Computed properties of SnGe2SiSe4S4 (P2)

This crystal was modelled from SnGe2SiSe8 (P2; itself made from GeSe2 by substitution) by replacing 50% of the Se by S in an ordered pattern.

Method
The geometry is from HSE06 (our DFT code, 420 eV cutoff) under symmetry constraints. Values from r2SCAN (our DFT code) and the machine-learned potential PET-OMat-S follow a separate relaxation.

Computing times, on virtual CPUs of a shared AMD EPYC server
Method | k-points | One run
HSE06 (our DFT code) | 3×2×3 | 71 s on 2 CPUs
r2SCAN (our DFT code) | 4×3×4 | 86 s on 1 CPU
LAK (VASP) | 4×3×4 | not given
MS1 (VASP) | 4×3×4 | not given
revPBE0 (our DFT code) | 3×2×3 | 1.7 min on 2 CPUs
PET-OMat-S | n/a | under 1 s on 1 CPU
One run is the wall time to compute the 12-atom cell from scratch, at fixed geometry with those k-points, plus any analysis of its bands, orbitals and charges, which differs between methods. Semilocal runs correct the energies, forces and stresses of HSE06 (our DFT code) and revPBE0 (our DFT code) for a coarse k-mesh, and a single run's time leaves them out.

The formation energy's elemental references include the S8 molecule. The HSE06 k-mesh is coarse, which can put its gap about 0.05 eV off.

Structure
The crystal is monoclinic (P2). Its primitive cell in POSCAR format:
SnGe2SiSe4S4
1.0
5.7833 0 -0.0124
0 9.4247 0
-0.0123 0 6.0268
Si Ge Se S Sn
1 2 4 4 1
Direct
0.5 0.7631 0
0 0.9944 0
0 0.2434 0.5
0.2562 0.6409 0.7739
0.2403 0.1157 0.7471
0.7597 0.1157 0.2529
0.7438 0.6409 0.2261
0.7677 0.3658 0.7215
0.7383 0.8755 0.7932
0.2617 0.8755 0.2068
0.2323 0.3658 0.2785
0.5 0.5033 0.5

Properties
Property | Method and value
Band gap (eV) | HSE06 gives 2.97, r2SCAN gives 2.24
Formation energy (eV/atom) | HSE06 gives −0.417, r2SCAN gives −0.443, PET-OMat-S gives −0.358
Volume per atom (Å³) | HSE06 gives 27.37, r2SCAN gives 26.92, PET-OMat-S gives 28.47
Bulk modulus (GPa) | HSE06 gives 19, r2SCAN gives 21, PET-OMat-S gives 15

In HSE06 the gap is nearly direct. revPBE0 typically makes a semiconductor's gap 0.6 eV too wide. The hybrid revPBE0 in our DFT code disagrees on the band gap, giving 3.77 eV.

Stability
At 0 K, PBEsol in our DFT code finds no imaginary vibration at the zone centre. Its HSE06 energy of mixing from SnGe2SiSe8 and SnGe2SiS8 in the P2 structure is +5 meV/atom.